Al8P3As5 (Cm)

The starting structure is that of AlAs (F-43m), with 3/8 of the As replaced by P in one ordered arrangement.

Method
PBE: plane-wave DFT (VASP), gave the structure
HSE06@PBE: hybrid DFT (GPAW), at the PBE geometry
PET-MAD-S 1.6: machine-learned potential, relaxed for itself

Computing times, on virtual CPUs of a shared server
Method | k-points | One run
PBE (VASP) | 6×4×6 | not given
r2SCAN (GPAW) | 6×4×6 | 19 min on 2 CPUs
HSE06@PBE (GPAW) | 4×2×4 | 8.9 min on 4 CPUs
PET-MAD-S 1.6 | n/a | under 1 s on 1 CPU
One run is the wall time to compute the 16-atom cell from scratch, at fixed geometry with those k-points, plus any analysis of its bands, orbitals and charges, which differs between methods.

The formation energy's elemental references include orthorhombic P.

Structure
The crystal is monoclinic (Cm). Its primitive cell in fractional coordinates:
a, b, c = 3.994, 6.911, 13.239 Å; α, β, γ = 94.96°, 98.68°, 90°
Al 0.9968 0.9991 0.9935
Al 0.4984 0.4992 0.9968
Al 0.1259 0.3682 0.2518
Al 0.748 0.2489 0.496
Al 0.3771 0.127 0.7542
Al 0.6252 0.8823 0.2503
Al 0.2509 0.7506 0.5018
Al 0.8777 0.6245 0.7554
P 0.6561 0.2191 0.3122
P 0.9053 0.9686 0.8106
P 0.4068 0.4688 0.8136
As 0.5301 0.8451 0.0602
As 0.0309 0.3419 0.0618
As 0.2819 0.0961 0.5639
As 0.1563 0.7184 0.3125
As 0.7827 0.5921 0.5654

Properties
Band gap (eV): PBE gives 1.43, HSE06@PBE gives 2.09
Formation energy (eV/atom): PBE gives −0.533, PET-MAD-S 1.6 gives −0.655
Volume per atom (Å³): PBE gives 22.49, PET-MAD-S 1.6 gives 22.00
Bulk modulus (GPa): PET-MAD-S 1.6 gives 72
Harmonic-mean hole mass (m_e): PBE gives 0.27

In PBE the gap is indirect; the valence edge is mainly As p.

Stability
At 0 K, PET-MAD-S 1.6 finds no imaginary vibration in a supercell of 64 atoms.